Relaxed structures: HfZr2GeO8

In HfZr2GeO8, every Ge atom was replaced by Si or Nb. Each began in the structure of HfZr2GeO8, and the atoms and the lattice relaxed within its symmetry.

HfZr2GeO8 (Amm2), unstable to distortion according to a learned potential, relaxed in PBE:
{"group": "Amm2", "cell": {"a": 3.616, "b": 6.941, "c": 10.844}, "sites": [["Ge", "2b", 0.5, 0, 0.5085], ["Hf", "2b", 0.5, 0, 0.0012], ["O", "2a", 0, 0, 0.0898], ["O", "2a", 0, 0, 0.3291], ["O", "2a", 0, 0, 0.5789], ["O", "2a", 0, 0, 0.8477], ["O", "4e", 0.5, 0.2279, 0.418], ["O", "4e", 0.5, 0.2396, 0.6579], ["Zr", "4d", 0, 0.2472, 0.2465]]}

HfZr2SiO8 (Amm2), unstable to distortion according to a learned potential, relaxed in PBE:
{"group": "Amm2", "cell": {"a": 3.665, "b": 6.653, "c": 10.993}, "sites": [["Hf", "2b", 0.5, 0, 0.9956], ["O", "2a", 0, 0, 0.0861], ["O", "2a", 0, 0, 0.3192], ["O", "2a", 0, 0, 0.5731], ["O", "2a", 0, 0, 0.8491], ["O", "4e", 0.5, 0.2103, 0.6572], ["O", "4e", 0.5, 0.2105, 0.4308], ["Si", "2b", 0.5, 0, 0.5257], ["Zr", "4d", 0, 0.2485, 0.7377]]}

HfZr2NbO8 (Amm2), relaxed in PBE:
{"group": "Amm2", "cell": {"a": 3.606, "b": 7.203, "c": 10.474}, "sites": [["Hf", "2b", 0.5, 0, 0], ["Nb", "2b", 0.5, 0, 0.5024], ["O", "2a", 0, 0, 0.097], ["O", "2a", 0, 0, 0.349], ["O", "2a", 0, 0, 0.5904], ["O", "2a", 0, 0, 0.8464], ["O", "4e", 0.5, 0.2461, 0.4046], ["O", "4e", 0.5, 0.249, 0.1522], ["Zr", "4d", 0, 0.2467, 0.2506]]}

HfZr2NbO8 (Amm2), held on the lattice of HfZr2GeO8, relaxed in PBE:
{"group": "Amm2", "cell": {"a": 3.616, "b": 6.941, "c": 10.844}, "sites": [["Hf", "2b", 0.5, 0, 0.0023], ["Nb", "2b", 0.5, 0, 0.5058], ["O", "2a", 0, 0, 0.0933], ["O", "2a", 0, 0, 0.3447], ["O", "2a", 0, 0, 0.5875], ["O", "2a", 0, 0, 0.8444], ["O", "4e", 0.5, 0.2453, 0.4074], ["O", "4e", 0.5, 0.2499, 0.6553], ["Zr", "4d", 0, 0.2472, 0.2484]]}
